Relaxed structures: LaAlO3

One point defect at a time was put into LaAlO3: O vacancy (site 1 of 2); H interstitial. The perfect cell has 40 atoms. Its lattice was held, and the atoms relaxed.

A neutral O vacancy (site 1 of 2) in LaAlO3 (Imma), 40-atom cell, relaxed in PBE (Quantum ESPRESSO):
39
Lattice="-5.4047 0 5.4283 -5.4047 0 -5.4283 5.4047 -7.6344 0" pbc="T T T"
O -4.054 -3.612 -4.071
O -4.054 -0.208 -4.071
O 0.046 -5.724 -2.952
La -2.71 -5.735 -2.709
Al -0.004 -3.824 -2.708
La -2.703 -1.9 -2.719
Al -5.407 -0.006 -2.711
O -5.443 -1.91 -2.474
O -4.054 -7.488 -1.358
O 1.351 -7.488 -1.356
O -1.351 -7.414 -1.357
O -1.351 -4.006 -1.357
O 1.354 -3.96 -1.365
O -4.057 -3.96 -1.349
O -8.069 -1.91 -0.24
O -2.697 -1.919 -0.207
Al 2.703 -7.629 0.002
La -5.393 -5.712 0.002
La 0.008 -5.735 -0.006
Al -8.102 -3.814 -0.004
Al -2.699 -3.824 -0.006
La -5.396 -1.918 0.015
La 0.001 -1.9 0.005
Al -8.105 -0.006 -0.003
O -2.748 -5.724 0.238
O 2.665 -5.721 0.238
O -6.738 -3.67 1.351
O -1.369 -3.67 1.363
O -4.054 -0.177 1.357
O -6.755 -0.147 1.355
O -1.352 -0.147 1.359
O 0.037 -5.721 2.476
Al 0 -7.629 2.712
La -2.714 -5.712 2.712
Al -0.005 -3.814 2.718
La -2.711 -1.918 2.699
O -5.41 -1.919 2.921
O -1.351 -7.473 4.071
O -1.351 -4.013 4.071

A neutral H interstitial in LaAlO3 (Imma), 40-atom cell, relaxed in PBE (Quantum ESPRESSO):
41
Lattice="-5.4047 0 5.4283 -5.4047 0 -5.4283 5.4047 -7.6344 0" pbc="T T T"
O -1.495 -3.817 -3.947
Al 0.025 -7.615 -2.76
La -2.7 -5.732 -2.791
O 0.016 -5.717 -2.764
O -5.402 -1.907 -2.759
La -2.7 -1.903 -2.791
Al -0.031 -3.817 -2.703
O -3.862 -3.817 -1.587
O -1.427 -7.619 -1.49
O 1.264 -7.633 -1.29
O -6.552 -3.817 -1.212
O -1.131 -3.817 -1.218
Al -2.622 -3.817 -0.172
La -5.403 -5.775 -0.06
O -2.702 -5.705 -0.058
La -5.403 -1.86 -0.06
O -2.701 -1.93 -0.058
Al -2.687 -7.603 -0.03
La 0.031 -5.753 -0.034
O 2.72 -5.733 -0.044
O -8.089 -1.901 -0.044
La 0.031 -1.881 -0.034
Al -2.687 -0.032 -0.03
O 1.17 -3.817 1.132
O -1.227 -7.628 1.211
O -4.214 -3.817 1.16
O -1.227 -0.006 1.211
O -9.328 0 1.428
O -3.924 0 1.428
O -1.625 -3.818 1.519
H -3.361 -3.818 1.689
O 0.003 -5.728 2.67
Al -0.009 -3.817 2.679
O -5.389 -1.917 2.664
Al -5.38 -0.019 2.669
La -2.641 -5.841 2.752
La -2.64 -1.794 2.752
O -3.843 -3.817 3.815
O -6.832 -0.015 3.938
O -4.141 -0.002 4.139
Al -2.683 -3.817 5.367
